Relaxed structures: KP2BiS6

In KP2BiS6, one S atom in 24 (site 2 of 6) was replaced by Se or Br. All runs used one cell of 40 atoms, in which the atoms and the lattice relaxed.

KP2BiS6 (P21), relaxed in HSE06:
{"group": "P2_1", "cell": {"a": 6.711, "b": 7.709, "c": 10.031, "beta": 92.63}, "sites": [["Bi", "2a", 0.2983, 0.2337, 0.4858], ["K", "2a", 0.1983, 0.5051, 0.0079], ["P", "2a", 0.188, 0.7991, 0.3315], ["P", "2a", 0.2947, 0.0156, 0.2053], ["S", "2a", 0.0742, 0.2151, 0.7459], ["S", "2a", 0.0897, 0.203, 0.232], ["S", "2a", 0.1623, 0.9101, 0.517], ["S", "2a", 0.3234, 0.9322, 0.0221], ["S", "2a", 0.4028, 0.6112, 0.3314], ["S", "2a", 0.4526, 0.59, 0.6868]]}

KP2BiS6 (P21), relaxed in PBEsol:
{"group": "P2_1", "cell": {"a": 6.559, "b": 7.311, "c": 9.965, "beta": 92.87}, "sites": [["Bi", "2a", 0.2849, 0.2672, 0.4875], ["K", "2a", 0.2004, 0.5, 0.001], ["P", "2a", 0.18, 0.7876, 0.3294], ["P", "2a", 0.2961, 0.0171, 0.2066], ["S", "2a", 0.084, 0.2148, 0.2327], ["S", "2a", 0.0881, 0.1994, 0.7525], ["S", "2a", 0.1475, 0.9041, 0.5162], ["S", "2a", 0.3213, 0.9336, 0.0194], ["S", "2a", 0.4091, 0.5956, 0.3292], ["S", "2a", 0.4451, 0.5955, 0.6821]]}

KP2BiS6 (P21), relaxed in r2SCAN:
{"group": "P2_1", "cell": {"a": 6.69, "b": 7.562, "c": 9.928, "beta": 92.09}, "sites": [["Bi", "2a", 0.2934, 0.2446, 0.4849], ["K", "2a", 0.1976, 0.5055, 0.0026], ["P", "2a", 0.1874, 0.7941, 0.3279], ["P", "2a", 0.2983, 0.0164, 0.2009], ["S", "2a", 0.0738, 0.2085, 0.7523], ["S", "2a", 0.0908, 0.2073, 0.2288], ["S", "2a", 0.1552, 0.9074, 0.5154], ["S", "2a", 0.3273, 0.9322, 0.0153], ["S", "2a", 0.4069, 0.6052, 0.3287], ["S", "2a", 0.4488, 0.5939, 0.6903]]}

KP2BiS6 (P21), relaxed in HISS:
{"group": "P2_1", "cell": {"a": 6.68, "b": 7.626, "c": 9.992, "beta": 92.64}, "sites": [["Bi", "2a", 0.2978, 0.235, 0.4846], ["K", "2a", 0.1978, 0.5041, 0.0073], ["P", "2a", 0.1888, 0.7981, 0.3302], ["P", "2a", 0.2947, 0.0157, 0.2052], ["S", "2a", 0.0725, 0.2135, 0.7473], ["S", "2a", 0.0894, 0.2035, 0.2322], ["S", "2a", 0.1626, 0.9094, 0.5153], ["S", "2a", 0.3241, 0.9328, 0.0222], ["S", "2a", 0.4046, 0.6108, 0.331], ["S", "2a", 0.4536, 0.5923, 0.6873]]}

Se substituting for S (site 2 of 6) in KP2BiS6 (P21), 1 in 24, relaxed in HSE06:
40
Lattice="-6.7301 7.7283 0.0462 -6.7277 -7.7259 0.0292 6.3022 0.0114 10.0169" pbc="T T T"
K -5.352 0.11 0.043
K -12.114 0.014 0.157
S -4.522 -4.444 0.251
S -4.585 3.372 0.269
P -4.815 -3.777 2.075
P -4.85 3.999 2.115
Se -6.322 -2.22 2.332
S -6.241 5.438 2.393
S -7.339 1.671 2.614
S -0.6 1.66 2.568
S -3.187 -3.165 3.164
S -3.197 4.57 3.184
S -4.159 -6.869 3.37
P -5.602 -5.422 3.365
S -4.163 0.878 3.363
P -5.611 2.322 3.377
Bi -4.939 -2.051 4.895
S -8.045 -0.676 4.911
S -1.304 -0.688 4.867
Bi -4.938 5.672 4.928
Bi -2.229 -5.908 5.187
S -5.842 -4.557 5.222
Bi -2.23 1.803 5.186
S -5.857 3.174 5.241
S -2.977 -2.999 6.738
P -1.546 -1.546 6.729
S -3.001 4.738 6.748
P -1.557 6.183 6.739
S -3.967 0.701 6.924
S 2.765 0.716 6.911
S -6.554 -2.197 7.521
S 0.191 -2.182 7.492
S -0.909 -6.164 7.712
S -0.933 1.575 7.723
P -2.316 0.125 7.997
P 4.423 0.128 7.966
S -2.583 -0.522 9.832
S 4.16 -0.51 9.807
K -1.792 -3.855 9.907
K -1.745 3.917 9.979

Se substituting for S (site 2 of 6) in KP2BiS6 (P21), 1 in 24, relaxed in PBEsol:
40
Lattice="-6.5669 7.3157 0.0822 -6.5663 -7.315 0.0527 6.1048 0.0197 9.9499" pbc="T T T"
K -11.792 -0.044 0.142
S -4.436 -4.206 0.25
S -4.494 3.22 0.281
P -4.71 -3.561 2.099
P -4.741 3.806 2.156
Se -6.227 -1.999 2.341
S -6.149 5.244 2.431
S -0.706 1.465 2.504
S -7.272 1.468 2.574
S -3.085 -2.953 3.217
S -3.092 4.375 3.251
S -4.043 -6.616 3.352
P -5.546 -5.21 3.354
S -4.035 0.723 3.354
P -5.549 2.116 3.373
Bi -4.929 -1.689 4.913
S -7.771 -0.683 4.943
S -1.199 -0.687 4.865
Bi -4.931 5.62 4.957
Bi -2.109 -5.348 5.152
S -5.829 -4.348 5.211
Bi -2.111 1.966 5.161
S -5.841 2.962 5.237
S -2.983 -2.947 6.737
P -1.485 -1.54 6.727
P -1.488 5.768 6.747
S 2.623 0.715 6.814
S -2.994 4.368 6.76
S -3.946 0.718 6.867
S 0.243 -2.185 7.523
S -6.328 -2.197 7.586
S -0.876 -5.745 7.668
S -0.895 1.589 7.686
P 4.28 0.135 7.896
P -2.295 0.139 7.957
S -2.531 -0.479 9.821
S 4.041 -0.463 9.768
K -1.806 -3.694 9.94
K 0.912 0.082 9.934
K -1.769 3.672 10.015

Se substituting for S (site 2 of 6) in KP2BiS6 (P21), 1 in 24, relaxed in r2SCAN:
40
Lattice="-6.7079 7.5733 0.014 -6.7047 -7.5702 -0.0052 6.3302 0.0122 9.9504" pbc="T T T"
K -12.08 0.011 0.041
S -4.469 -4.362 0.155
S -4.544 3.318 0.179
P -4.756 -3.7 1.983
P -4.801 3.932 2.032
Se -6.275 -2.141 2.239
S -6.205 5.366 2.316
S -7.294 1.585 2.484
S -0.58 1.574 2.474
S -3.13 -3.074 3.082
S -3.147 4.513 3.107
S -4.099 -6.782 3.29
P -5.568 -5.353 3.268
S -4.099 0.818 3.283
P -5.578 2.237 3.282
Bi -4.93 -1.924 4.806
S -7.942 -0.683 4.842
S -1.229 -0.692 4.832
Bi -4.934 5.643 4.854
Bi -2.16 -5.707 5.132
S -5.845 -4.484 5.122
Bi -2.164 1.856 5.136
S -5.864 3.087 5.145
S -2.967 -2.984 6.684
P -1.507 -1.551 6.692
S -2.987 4.595 6.695
P -1.515 6.019 6.702
S -3.947 0.723 6.872
S 2.763 0.729 6.885
S -6.5 -2.205 7.481
S 0.219 -2.189 7.485
S -0.877 -6.007 7.662
S -0.9 1.582 7.673
P -2.295 0.133 7.952
P 4.42 0.131 7.953
S -2.556 -0.507 9.792
S 4.159 -0.498 9.799
K -1.738 -3.781 9.865
K 0.991 0.131 9.914
K -1.683 3.846 9.93

Se substituting for S (site 2 of 6) in KP2BiS6 (P21), 1 in 24, relaxed in HISS:
40
Lattice="-6.6978 7.6377 0.0506 -6.6957 -7.6354 0.032 6.2665 0.0124 9.9804" pbc="T T T"
K -5.326 0.104 0.039
K -12.057 0.003 0.158
S -4.5 -4.388 0.254
S -4.561 3.339 0.276
P -4.795 -3.732 2.069
P -4.829 3.954 2.113
Se -6.295 -2.186 2.327
S -6.215 5.38 2.393
S -0.588 1.627 2.544
S -7.293 1.637 2.594
S -3.181 -3.108 3.15
S -3.19 4.535 3.174
P -5.573 -5.367 3.344
S -4.13 -6.793 3.36
S -4.132 0.863 3.354
P -5.581 2.285 3.358
Bi -4.921 -2.011 4.864
S -8.011 -0.673 4.918
S -1.303 -0.683 4.87
Bi -4.921 5.615 4.907
Bi -2.221 -5.828 5.181
S -5.816 -4.505 5.188
Bi -2.218 1.798 5.183
S -5.831 3.132 5.209
S -2.979 -2.969 6.719
P -1.546 -1.537 6.719
S -3.001 4.676 6.731
P -1.556 6.101 6.731
S -3.944 0.714 6.909
S 2.755 0.724 6.888
S -6.538 -2.185 7.516
S 0.176 -2.168 7.48
S -0.908 -6.086 7.683
S -0.928 1.562 7.695
P 4.398 0.126 7.937
P -2.306 0.124 7.972
S -2.576 -0.51 9.799
S 4.132 -0.499 9.769
K -1.79 -3.819 9.88
K -1.741 3.862 9.953

Br substituting for S (site 2 of 6) in KP2BiS6 (P21), 1 in 24, spin-polarized, relaxed in HSE06:
40
Lattice="-6.7858 8.0179 0.0346 -6.6952 -7.9349 0.0068 6.337 -0.0171 9.9283" pbc="T T T"
K -12.165 -0.004 0.147
K -5.419 0.236 0.081
S -4.102 -4.986 0.187
S -4.576 3.5 0.255
P -4.611 -4.107 1.867
P -4.854 4.14 2.097
Br -6.495 -1.938 2.271
S -6.229 5.596 2.364
S -0.566 1.763 2.465
S -7.405 1.889 2.625
S -3.123 -3.273 3.006
S -3.19 4.68 3.162
P -5.53 -5.576 3.268
S -4.24 0.994 3.288
P -5.651 2.48 3.362
S -4.191 -7.108 3.45
Bi -4.828 -2.136 4.727
S -1.371 -0.663 4.726
S -8.163 -0.58 4.865
Bi -4.905 5.807 4.911
S -5.8 -4.578 5.062
Bi -2.295 1.819 5.074
Bi -2.26 -6.152 5.221
S -5.819 3.315 5.241
S -2.993 -2.987 6.603
P -1.575 -1.511 6.597
S -3.009 4.974 6.744
P -1.618 6.473 6.713
S -3.987 0.727 6.825
S 2.735 0.674 6.974
S 0.15 -2.169 7.37
S -6.546 -2.116 7.385
S -0.938 1.597 7.596
S -0.915 -6.378 7.747
P -2.326 0.156 7.885
P 4.409 0.092 8.008
S -2.579 -0.516 9.709
S 4.154 -0.616 9.821
K -1.562 4.112 9.789
K -1.712 -3.845 9.87

Br substituting for S (site 2 of 6) in KP2BiS6 (P21), 1 in 24, spin-polarized, relaxed in PBEsol (doubtful: it relaxed to a cell whose proportions differ from the given one's by over 8%):
40
Lattice="-6.551 7.4351 0.1018 -6.5108 -7.3986 0.0665 6.0458 0.0071 9.9432" pbc="T T T"
S -4.222 -4.466 0.24
K -11.749 -0.071 0.189
S -4.456 3.289 0.33
P -4.577 -3.748 2.055
P -4.735 3.87 2.204
Br -6.378 -1.734 2.298
S -0.716 1.481 2.484
S -6.129 5.319 2.47
S -7.328 1.618 2.626
S -3.048 -3.048 3.239
S -4.087 0.759 3.341
S -3.089 4.416 3.314
S -4.039 -6.763 3.446
P -5.49 -5.297 3.351
P -5.572 2.188 3.411
S -1.206 -0.679 4.855
Bi -4.841 -1.715 5
S -7.727 -0.638 4.987
Bi -4.91 5.691 5.013
Bi -2.147 1.974 5.101
Bi -2.094 -5.453 5.163
S -5.816 -4.348 5.162
S -5.832 3.003 5.288
S -2.993 -2.938 6.726
P -1.493 -1.516 6.722
S -3.97 0.698 6.814
S 2.565 0.673 6.835
S -2.976 4.454 6.775
P -1.509 5.893 6.765
S 0.205 -2.195 7.546
S -6.272 -2.174 7.583
S -0.906 -5.814 7.735
S -0.936 1.623 7.654
P 4.222 0.118 7.922
P -2.318 0.163 7.937
S 3.984 -0.527 9.779
S -2.55 -0.45 9.798
K 0.869 0.146 9.932
K -1.745 -3.67 10.003
K -1.712 3.76 9.979

Br substituting for S (site 2 of 6) in KP2BiS6 (P21), 1 in 24, spin-polarized, relaxed in r2SCAN:
40
Lattice="-6.7346 7.8367 0.0227 -6.6604 -7.7689 -0.0139 6.3204 -0.0046 9.8625" pbc="T T T"
K -5.377 0.232 0.016
S -4.12 -4.835 0.085
K -12.09 -0.009 0.062
S -4.526 3.444 0.188
P -4.575 -4.006 1.81
P -4.805 4.071 2.036
Br -6.454 -1.875 2.208
S -6.192 5.521 2.312
S -0.566 1.667 2.395
S -7.359 1.798 2.508
S -3.074 -3.194 2.963
S -3.143 4.618 3.114
P -5.497 -5.503 3.19
S -4.176 0.924 3.222
P -5.617 2.391 3.284
S -4.123 -7.016 3.357
Bi -4.809 -2.036 4.714
S -1.281 -0.665 4.72
S -8.005 -0.589 4.82
Bi -4.898 5.761 4.873
S -5.797 -4.521 4.994
Bi -2.241 1.858 5.025
Bi -2.196 -5.951 5.139
S -5.836 3.217 5.165
S -2.97 -2.973 6.583
P -1.53 -1.507 6.591
S -2.979 4.81 6.689
P -1.563 6.292 6.681
S -3.972 0.735 6.782
S 2.713 0.683 6.914
S 0.184 -2.17 7.396
S -6.469 -2.144 7.371
S -0.921 1.621 7.573
S -0.903 -6.194 7.7
P -2.311 0.173 7.863
P 4.381 0.104 7.974
S -2.562 -0.495 9.69
K -1.667 -3.77 9.832
S 4.119 -0.598 9.792
K -1.551 4.028 9.772

Br substituting for S (site 2 of 6) in KP2BiS6 (P21), 1 in 24, spin-polarized, relaxed in HISS:
40
Lattice="-6.7454 7.9093 0.0471 -6.6551 -7.8273 0.0124 6.2857 -0.0126 9.8912" pbc="T T T"
K -5.387 0.22 0.091
S -4.072 -4.92 0.189
K -12.091 -0.021 0.151
S -4.549 3.462 0.274
P -4.57 -4.062 1.866
P -4.835 4.092 2.106
Br -6.483 -1.907 2.29
S -0.559 1.726 2.437
S -6.207 5.533 2.372
S -7.364 1.856 2.612
S -3.114 -3.202 3
P -5.498 -5.511 3.245
S -3.188 4.644 3.165
S -4.211 0.977 3.289
S -4.157 -7.02 3.433
P -5.626 2.441 3.351
Bi -4.821 -2.085 4.705
S -1.359 -0.65 4.738
S -8.11 -0.567 4.88
Bi -4.894 5.747 4.906
S -5.768 -4.525 5.03
Bi -2.283 1.818 5.076
Bi -2.255 -6.045 5.21
S -5.803 3.269 5.219
S -2.994 -2.95 6.587
P -1.574 -1.498 6.594
S -3.005 4.896 6.725
P -1.614 6.378 6.705
S -3.964 0.742 6.815
S 2.713 0.678 6.942
S 0.137 -2.153 7.368
S -6.516 -2.1 7.381
S -0.934 1.588 7.58
S -0.921 -6.279 7.721
P -2.317 0.158 7.868
P 4.373 0.091 7.972
S -2.574 -0.505 9.682
S 4.113 -0.61 9.776
K -1.559 4.048 9.767
K -1.711 -3.799 9.851
